CdHg3SeS2Te (Cm)

This crystal was derived from CdHg3Se3Te (R3m; itself made from HgSe by substitution) by replacing 66.7% of the Se by S in an ordered pattern.

How was it computed?
r2SCAN: meta-GGA DFT (our DFT code), gave the structure
HSE06: hybrid DFT (VASP), relaxed for itself
PBEsol: plane-wave DFT (our DFT code), relaxed for itself

Computing times, on virtual CPUs of a shared AMD EPYC server
Method | k-points | One run
r2SCAN (our DFT code) | 5×5×5 | 2.1 min on 1 CPU
PBEsol (our DFT code) | 5×5×5 | 75 s on 1 CPU
r2SCAN+SOC (our DFT code) | 5×5×5 | 3.1 min on 2 CPUs
HSE06 (VASP) | 3×3×3 | not given
HSE12+SOC (our DFT code) | 3×3×3 | 3.6 min on 16 CPUs
One run is the wall time to compute the 8-atom cell from scratch, at fixed geometry with those k-points, plus any analysis of its bands, orbitals and charges, which differs between methods. Semilocal runs correct the energies, forces and stresses of HSE06 (VASP) and HSE12+SOC (our DFT code) for a coarse k-mesh, and a single run's time leaves them out.

Spin-orbit coupling is left out of the properties listed below, though the crystal holds Hg and Te. The formation energy's elemental references include the S8 molecule. The HSE06 k-mesh is coarse, which can put its gap about 0.1 eV off.

Where are the atoms?
The crystal is monoclinic, Cm (No. 8), with a = 8.696 Å, b = 8.678 Å, c = 6.146 Å, β = 90.3°. Its sites are S 4b (0.498, 0.249, 0.751); Se 2a (0.248, 0, 0.251); Cd 2a (0.014, 0, 0.971); Te 2a (0.757, 0, 0.246); Hg 4b (0.245, 0.245, 0.520), 2a (0.493, 0, 0.990).

What does the calculation predict?
Property | Method and value
Band gap (eV) | r2SCAN gives 0.00, HSE06 gives 0.36, PBEsol gives 0.00
Formation energy (eV/atom) | r2SCAN gives −0.332, HSE06 gives −0.340, PBEsol gives −0.258
Volume per atom (Å³) | r2SCAN gives 28.99, HSE06 gives 29.00, PBEsol gives 28.21
Bulk modulus (GPa) | PBEsol gives 52
Harmonic-mean electron mass (m_e) | HSE06 gives 0.038
Harmonic-mean hole mass (m_e) | HSE06 gives 0.10

It has no band gap in r2SCAN.

What is known of its stability?
At 0 K, r2SCAN finds a vibration that is very soft or unstable, though PBEsol finds no imaginary vibration at the zone centre.